Relaxed structures: LaAgSn2O6

In LaAgSn2O6 at 8 GPa, every Sn atom was replaced by V, Zr, Mo or Hf. Each began in the structure of LaAgSn2O6, and the atoms and the lattice relaxed at 8 GPa within its symmetry.

LaAgSn2O6 (P4/mmm), at 8 GPa, relaxed in PBE (VASP):
{"group": "P4/mmm", "cell": {"a": 3.988, "c": 8.179}, "sites": [["Ag", "1b", 0, 0, 0.5], ["La", "1a", 0, 0, 0], ["O", "1c", 0.5, 0.5, 0], ["O", "1d", 0.5, 0.5, 0.5], ["O", "4i", 0, 0.5, 0.2172], ["Sn", "2h", 0.5, 0.5, 0.2561]]}

LaAgMo2O6 (P4/mmm), at 8 GPa, relaxed in PBE (VASP):
{"group": "P4/mmm", "cell": {"a": 3.935, "c": 7.828}, "sites": [["Ag", "1b", 0, 0, 0.5], ["La", "1a", 0, 0, 0], ["Mo", "2h", 0.5, 0.5, 0.2563], ["O", "1c", 0.5, 0.5, 0], ["O", "1d", 0.5, 0.5, 0.5], ["O", "4i", 0, 0.5, 0.2357]]}
